Relaxed structures: CaAgAsS4

The Ag and Ca atoms of CaAgAsS4 were arranged in different patterns on the sites that they share. All patterns used one cell of 21 atoms with 6 of these sites, and the atoms and the lattice relaxed.

CaAgAsS4 (I-4), I-4 order with 100% unlike pairs, relaxed in HSE06 (VASP):
{"group": "I-4", "cell": {"a": 6.554, "c": 9.257}, "sites": [["Ag", "2a", 0, 0, 0], ["As", "2d", 0, 0.5, 0.75], ["Ca", "2b", 0, 0, 0.5], ["S", "8g", 0.1891, 0.2852, 0.867]]}

CaAgAsS4 (I-4), I-4 order with 100% unlike pairs, relaxed in PBEsol (VASP):
{"group": "I-4", "cell": {"a": 6.52, "c": 8.74}, "sites": [["Ag", "2a", 0, 0, 0], ["As", "2d", 0, 0.5, 0.75], ["Ca", "2b", 0, 0, 0.5], ["S", "8g", 0.1927, 0.2735, 0.8664]]}

CaAgAsS4 (I-4), I-4 order with 100% unlike pairs, relaxed in r2SCAN (VASP):
{"group": "I-4", "cell": {"a": 6.625, "c": 8.819}, "sites": [["Ag", "2a", 0, 0, 0], ["As", "2d", 0, 0.5, 0.75], ["Ca", "2b", 0, 0, 0.5], ["S", "8g", 0.1884, 0.2825, 0.8693]]}

CaAgAsS4 (I-4), I-4 order with 78% unlike pairs, unstable to distortion according to a learned potential, relaxed in HSE06 (VASP):
{"group": "I-4", "cell": {"a": 6.646, "c": 25.805}, "sites": [["Ag", "2d", 0, 0.5, 0.75], ["Ag", "4f", 0, 0.5, 0.6142], ["As", "2a", 0, 0, 0], ["As", "4e", 0, 0, 0.338], ["Ca", "2c", 0, 0.5, 0.25], ["Ca", "4f", 0, 0.5, 0.047], ["S", "8g", 0.1567, 0.7603, 0.9597], ["S", "8g", 0.1841, 0.2098, 0.7053], ["S", "8g", 0.1853, 0.2108, 0.3806]]}

CaAgAsS4 (I-4), I-4 order with 78% unlike pairs, unstable to distortion according to a learned potential, relaxed in PBEsol (VASP):
{"group": "I-4", "cell": {"a": 6.644, "c": 24.11}, "sites": [["Ag", "2d", 0, 0.5, 0.75], ["Ag", "4f", 0, 0.5, 0.6195], ["As", "2a", 0, 0, 0], ["As", "4e", 0, 0, 0.3384], ["Ca", "2c", 0, 0.5, 0.25], ["Ca", "4f", 0, 0.5, 0.0416], ["S", "8g", 0.1577, 0.7609, 0.9544], ["S", "8g", 0.1862, 0.2165, 0.7068], ["S", "8g", 0.1908, 0.2158, 0.382]]}

CaAgAsS4 (I-4), I-4 order with 78% unlike pairs, unstable to distortion according to a learned potential, relaxed in r2SCAN (VASP):
{"group": "I-4", "cell": {"a": 6.708, "c": 24.601}, "sites": [["Ag", "2d", 0, 0.5, 0.75], ["Ag", "4f", 0, 0.5, 0.6206], ["As", "2a", 0, 0, 0], ["As", "4e", 0, 0, 0.3383], ["Ca", "2c", 0, 0.5, 0.25], ["Ca", "4f", 0, 0.5, 0.0428], ["S", "8g", 0.1555, 0.7644, 0.9559], ["S", "8g", 0.1828, 0.2104, 0.7071], ["S", "8g", 0.1857, 0.2117, 0.3819]]}

CaAgAsS4 (C2), relaxed in PBEsol (VASP):
{"group": "C2", "cell": {"a": 9.16, "b": 24.285, "c": 6.475, "beta": 132.75}, "sites": [["Ag", "2b", 0, 0.3107, 0.5], ["Ag", "2b", 0, 0.8362, 0.5], ["Ag", "2b", 0, 0.9564, 0.5], ["As", "2a", 0, 0.226, 0], ["As", "2a", 0, 0.5719, 0], ["As", "2a", 0, 0.8983, 0], ["Ca", "2b", 0, 0.1063, 0.5], ["Ca", "2b", 0, 0.517, 0.5], ["Ca", "2b", 0, 0.7037, 0.5], ["S", "4c", 0.1566, 0.6128, 0.409], ["S", "4c", 0.181, 0.175, 0.9691], ["S", "4c", 0.2011, 0.9465, 0.3905], ["S", "4c", 0.2047, 0.8521, 0.0011], ["S", "4c", 0.2054, 0.2732, 0.3923], ["S", "4c", 0.237, 0.5246, 0.0782]]}

CaAgAsS4 (C2), relaxed in r2SCAN (VASP):
{"group": "C2", "cell": {"a": 9.258, "b": 24.758, "c": 6.559, "beta": 132.95}, "sites": [["Ag", "2a", 0, 0.3466, 0], ["Ag", "2a", 0, 0.87, 0], ["Ag", "2a", 0, 0.9879, 0], ["As", "2b", 0, 0.2601, 0.5], ["As", "2b", 0, 0.6045, 0.5], ["As", "2b", 0, 0.9328, 0.5], ["Ca", "2a", 0, 0.1412, 0], ["Ca", "2a", 0, 0.549, 0], ["Ca", "2a", 0, 0.7352, 0], ["S", "4c", 0.1534, 0.6453, 0.8992], ["S", "4c", 0.1757, 0.211, 0.4621], ["S", "4c", 0.1979, 0.9805, 0.8832], ["S", "4c", 0.2002, 0.8872, 0.5001], ["S", "4c", 0.2063, 0.3056, 0.8868], ["S", "4c", 0.2338, 0.5591, 0.5767]]}
